Relaxed structures: BaAgCuAs2

In BaAgCuAs2, a fraction x of the Ag atoms was replaced by Li. Every composition used one cell of 20 atoms with 4 of these sites, and the atoms and the lattice relaxed.

BaAgCuAs2 (P4/nmm), relaxed in PBEsol:
{"group": "P4/nmm", "origin": 2, "cell": {"a": 4.462, "c": 10.34}, "sites": [["Ag", "2a", 0.25, 0.75, 0], ["As", "2b", 0.25, 0.75, 0.5], ["As", "2c", 0.25, 0.25, 0.8519], ["Ba", "2c", 0.25, 0.25, 0.2563], ["Cu", "2c", 0.25, 0.25, 0.6123]]}

BaAgCuAs2 (P4/nmm), relaxed in HSE06:
{"group": "P4/nmm", "origin": 2, "cell": {"a": 4.478, "c": 10.734}, "sites": [["Ag", "2a", 0.25, 0.75, 0], ["As", "2b", 0.25, 0.75, 0.5], ["As", "2c", 0.25, 0.25, 0.1487], ["Ba", "2c", 0.25, 0.25, 0.7453], ["Cu", "2c", 0.25, 0.25, 0.3832]]}

BaAgCuAs2 (P4/nmm), relaxed in HSE03:
{"group": "P4/nmm", "origin": 2, "cell": {"a": 4.489, "c": 10.712}, "sites": [["Ag", "2a", 0.25, 0.75, 0], ["As", "2b", 0.25, 0.75, 0.5], ["As", "2c", 0.25, 0.25, 0.1486], ["Ba", "2c", 0.25, 0.25, 0.7451], ["Cu", "2c", 0.25, 0.25, 0.384]]}

Ba4LiAg3Cu4As8 (I-42m), relaxed in PBEsol:
{"group": "I-42m", "cell": {"a": 6.293, "c": 20.676}, "sites": [["Ag", "2b", 0, 0, 0.5], ["Ag", "4c", 0, 0.5, 0], ["As", "4d", 0, 0.5, 0.25], ["As", "4e", 0, 0, 0.2495], ["As", "8i", 0.2473, 0.2473, 0.0734], ["Ba", "8i", 0.249, 0.249, 0.3725], ["Cu", "8i", 0.2488, 0.2488, 0.6932], ["Li", "2a", 0, 0, 0]]}

Ba4LiAg3Cu4As8 (I-42m), relaxed in HSE06:
{"group": "I-42m", "cell": {"a": 6.319, "c": 21.406}, "sites": [["Ag", "2b", 0, 0, 0.5], ["Ag", "4c", 0, 0.5, 0], ["As", "4d", 0, 0.5, 0.25], ["As", "4e", 0, 0, 0.2496], ["As", "8i", 0.2465, 0.2465, 0.0735], ["Ba", "8i", 0.2488, 0.2488, 0.3733], ["Cu", "8i", 0.2491, 0.2491, 0.6911], ["Li", "2a", 0, 0, 0]]}

Ba2LiAgCu2As4 (P-4m2), relaxed in r2SCAN:
{"group": "P-4m2", "cell": {"a": 4.501, "c": 10.449}, "sites": [["Ag", "1b", 0.5, 0.5, 0], ["As", "1c", 0.5, 0.5, 0.5], ["As", "1d", 0, 0, 0.5], ["As", "2g", 0, 0.5, 0.8539], ["Ba", "2g", 0, 0.5, 0.2523], ["Cu", "2g", 0, 0.5, 0.6124], ["Li", "1a", 0, 0, 0]]}

Ba2LiAgCu2As4 (P-4m2), relaxed in PBEsol:
{"group": "P-4m2", "cell": {"a": 4.441, "c": 10.319}, "sites": [["Ag", "1b", 0.5, 0.5, 0], ["As", "1c", 0.5, 0.5, 0.5], ["As", "1d", 0, 0, 0.5], ["As", "2g", 0, 0.5, 0.8547], ["Ba", "2g", 0, 0.5, 0.2533], ["Cu", "2g", 0, 0.5, 0.6145], ["Li", "1a", 0, 0, 0]]}

Ba2LiAgCu2As4 (P-4m2), relaxed in HSE06:
{"group": "P-4m2", "cell": {"a": 4.462, "c": 10.657}, "sites": [["Ag", "1b", 0.5, 0.5, 0], ["As", "1c", 0.5, 0.5, 0.5], ["As", "1d", 0, 0, 0.5], ["As", "2g", 0, 0.5, 0.855], ["Ba", "2g", 0, 0.5, 0.2517], ["Cu", "2g", 0, 0.5, 0.6186], ["Li", "1a", 0, 0, 0]]}

Ba2LiAgCu2As4 (P-4m2), relaxed in HSE03:
{"group": "P-4m2", "cell": {"a": 4.469, "c": 10.653}, "sites": [["Ag", "1b", 0.5, 0.5, 0], ["As", "1c", 0.5, 0.5, 0.5], ["As", "1d", 0, 0, 0.5], ["As", "2g", 0, 0.5, 0.8549], ["Ba", "2g", 0, 0.5, 0.2519], ["Cu", "2g", 0, 0.5, 0.6182], ["Li", "1a", 0, 0, 0]]}

Ba4Li3AgCu4As8 (I-42m), relaxed in PBEsol:
{"group": "I-42m", "cell": {"a": 6.275, "c": 20.584}, "sites": [["Ag", "2b", 0, 0, 0.5], ["As", "4d", 0, 0.5, 0.25], ["As", "4e", 0, 0, 0.2495], ["As", "8i", 0.2475, 0.2475, 0.928], ["Ba", "8i", 0.2491, 0.2491, 0.6259], ["Cu", "8i", 0.2489, 0.2489, 0.3078], ["Li", "2a", 0, 0, 0], ["Li", "4c", 0, 0.5, 0]]}

Ba4Li3AgCu4As8 (I-42m), relaxed in HSE06:
{"group": "I-42m", "cell": {"a": 6.308, "c": 21.186}, "sites": [["Ag", "2b", 0, 0, 0.5], ["As", "4d", 0, 0.5, 0.25], ["As", "4e", 0, 0, 0.2497], ["As", "8i", 0.2466, 0.2466, 0.9285], ["Ba", "8i", 0.249, 0.249, 0.6247], ["Cu", "8i", 0.2492, 0.2492, 0.31], ["Li", "2a", 0, 0, 0], ["Li", "4c", 0, 0.5, 0]]}

BaLiCuAs2 (P4/nmm), relaxed in r2SCAN:
{"group": "P4/nmm", "origin": 2, "cell": {"a": 4.496, "c": 10.342}, "sites": [["As", "2b", 0.25, 0.75, 0.5], ["As", "2c", 0.25, 0.25, 0.1426], ["Ba", "2c", 0.25, 0.25, 0.7519], ["Cu", "2c", 0.25, 0.25, 0.3851], ["Li", "2a", 0.25, 0.75, 0]]}

BaLiCuAs2 (P4/nmm), relaxed in PBEsol:
{"group": "P4/nmm", "origin": 2, "cell": {"a": 4.439, "c": 10.233}, "sites": [["As", "2b", 0.25, 0.75, 0.5], ["As", "2c", 0.25, 0.25, 0.1424], ["Ba", "2c", 0.25, 0.25, 0.7506], ["Cu", "2c", 0.25, 0.25, 0.3835], ["Li", "2a", 0.25, 0.75, 0]]}

BaLiCuAs2 (P4/nmm), relaxed in HSE06:
{"group": "P4/nmm", "origin": 2, "cell": {"a": 4.456, "c": 10.527}, "sites": [["As", "2b", 0.25, 0.75, 0.5], ["As", "2c", 0.25, 0.25, 0.8594], ["Ba", "2c", 0.25, 0.25, 0.246], ["Cu", "2c", 0.25, 0.25, 0.6214], ["Li", "2a", 0.25, 0.75, 0]]}

BaLiCuAs2 (P4/nmm), relaxed in HSE03:
{"group": "P4/nmm", "origin": 2, "cell": {"a": 4.463, "c": 10.523}, "sites": [["As", "2b", 0.25, 0.75, 0.5], ["As", "2c", 0.25, 0.25, 0.1406], ["Ba", "2c", 0.25, 0.25, 0.7536], ["Cu", "2c", 0.25, 0.25, 0.3789], ["Li", "2a", 0.25, 0.75, 0]]}
